Relaxed structures: Ba2YPdO6

One point defect at a time was put into Ba2YPdO6: Pd vacancy; Ba interstitial. The perfect cell has 40 atoms. Its lattice was held, and the atoms relaxed.

Ba2YPdO6 (Fm-3m), relaxed in PBEsol:
{"group": "Fm-3m", "cell": {"a": 8.285}, "sites": [["Ba", "8c", 0.25, 0.25, 0.25], ["O", "24e", 0, 0, 0.2633], ["Pd", "4b", 0, 0, 0.5], ["Y", "4a", 0, 0, 0]]}

Ba2YPdO6 (Fm-3m), relaxed in r2SCAN+SOC:
{"group": "Fm-3m", "cell": {"a": 8.343}, "sites": [["Ba", "8c", 0.25, 0.25, 0.25], ["O", "24e", 0, 0, 0.2637], ["Pd", "4b", 0, 0, 0.5], ["Y", "4a", 0, 0, 0]]}

A neutral Pd vacancy in Ba2YPdO6 (Fm-3m), 40-atom cell, relaxed in r2SCAN:
{"group": "Pm-3m", "cell": {"a": 8.347}, "sites": [["Ba", "8g", 0.2576, 0.2576, 0.2576], ["O", "6e", 0, 0, 0.265], ["O", "6f", 0.2511, 0.5, 0.5], ["O", "12h", 0, 0.2352, 0.5], ["Pd", "3d", 0, 0, 0.5], ["Y", "1a", 0, 0, 0], ["Y", "3c", 0, 0.5, 0.5]]}

A neutral Pd vacancy in Ba2YPdO6 (Fm-3m), 40-atom cell, relaxed in PBEsol:
{"group": "Pm-3m", "cell": {"a": 8.285}, "sites": [["Ba", "8g", 0.2587, 0.2587, 0.2587], ["O", "6e", 0, 0, 0.2648], ["O", "6f", 0.2531, 0.5, 0.5], ["O", "12h", 0, 0.2357, 0.5], ["Pd", "3d", 0, 0, 0.5], ["Y", "1a", 0, 0, 0], ["Y", "3c", 0, 0.5, 0.5]]}

A neutral Pd vacancy in Ba2YPdO6 (Fm-3m), 40-atom cell, relaxed in r2SCAN+SOC:
{"group": "Pm-3m", "cell": {"a": 8.343}, "sites": [["Ba", "8g", 0.2575, 0.2575, 0.2575], ["O", "6e", 0, 0, 0.265], ["O", "6f", 0.251, 0.5, 0.5], ["O", "12h", 0, 0.2351, 0.5], ["Pd", "3d", 0, 0, 0.5], ["Y", "1a", 0, 0, 0], ["Y", "3c", 0, 0.5, 0.5]]}

A neutral Ba interstitial in Ba2YPdO6 (Fm-3m), 40-atom cell, relaxed in r2SCAN:
{"group": "Cmmm", "cell": {"a": 11.805, "b": 11.805, "c": 8.347}, "sites": [["Ba", "2c", 0, 0.5, 0.5], ["Ba", "4k", 0, 0, 0.2496], ["Ba", "4l", 0, 0.5, 0.1713], ["Ba", "8m", 0.25, 0.25, 0.2487], ["O", "8n", 0, 0.2474, 0.2627], ["O", "8o", 0.2441, 0.5, 0.2377], ["O", "8p", 0.1299, 0.3766, 0], ["O", "8p", 0.1334, 0.1158, 0], ["O", "8q", 0.1142, 0.1249, 0.5], ["O", "8q", 0.1341, 0.3497, 0.5], ["Pd", "4g", 0.2493, 0.5, 0], ["Pd", "4j", 0, 0.2416, 0.5], ["Y", "4h", 0.2397, 0, 0.5], ["Y", "4i", 0, 0.2377, 0]]}

A neutral Ba interstitial in Ba2YPdO6 (Fm-3m), 40-atom cell, relaxed in PBEsol:
{"group": "Cmmm", "cell": {"a": 11.717, "b": 11.717, "c": 8.285}, "sites": [["Ba", "2c", 0, 0.5, 0.5], ["Ba", "4k", 0, 0, 0.2498], ["Ba", "4l", 0, 0.5, 0.1711], ["Ba", "8m", 0.25, 0.25, 0.249], ["O", "8n", 0, 0.2475, 0.2624], ["O", "8o", 0.2438, 0.5, 0.2379], ["O", "8p", 0.1297, 0.3763, 0], ["O", "8p", 0.1337, 0.1159, 0], ["O", "8q", 0.1144, 0.1249, 0.5], ["O", "8q", 0.1347, 0.3493, 0.5], ["Pd", "4g", 0.2486, 0.5, 0], ["Pd", "4j", 0, 0.2419, 0.5], ["Y", "4h", 0.2401, 0, 0.5], ["Y", "4i", 0, 0.2374, 0]]}

A neutral Ba interstitial in Ba2YPdO6 (Fm-3m), 40-atom cell, relaxed in r2SCAN+SOC:
{"group": "Cmmm", "cell": {"a": 11.799, "b": 11.799, "c": 8.343}, "sites": [["Ba", "2c", 0, 0.5, 0.5], ["Ba", "4k", 0, 0, 0.2497], ["Ba", "4l", 0, 0.5, 0.1713], ["Ba", "8m", 0.25, 0.25, 0.2487], ["O", "8n", 0, 0.2474, 0.2627], ["O", "8o", 0.244, 0.5, 0.2377], ["O", "8p", 0.13, 0.3766, 0], ["O", "8p", 0.1333, 0.1158, 0], ["O", "8q", 0.1142, 0.1246, 0.5], ["O", "8q", 0.1336, 0.3497, 0.5], ["Pd", "4g", 0.2495, 0.5, 0], ["Pd", "4j", 0, 0.2411, 0.5], ["Y", "4h", 0.2398, 0, 0.5], ["Y", "4i", 0, 0.2378, 0]]}
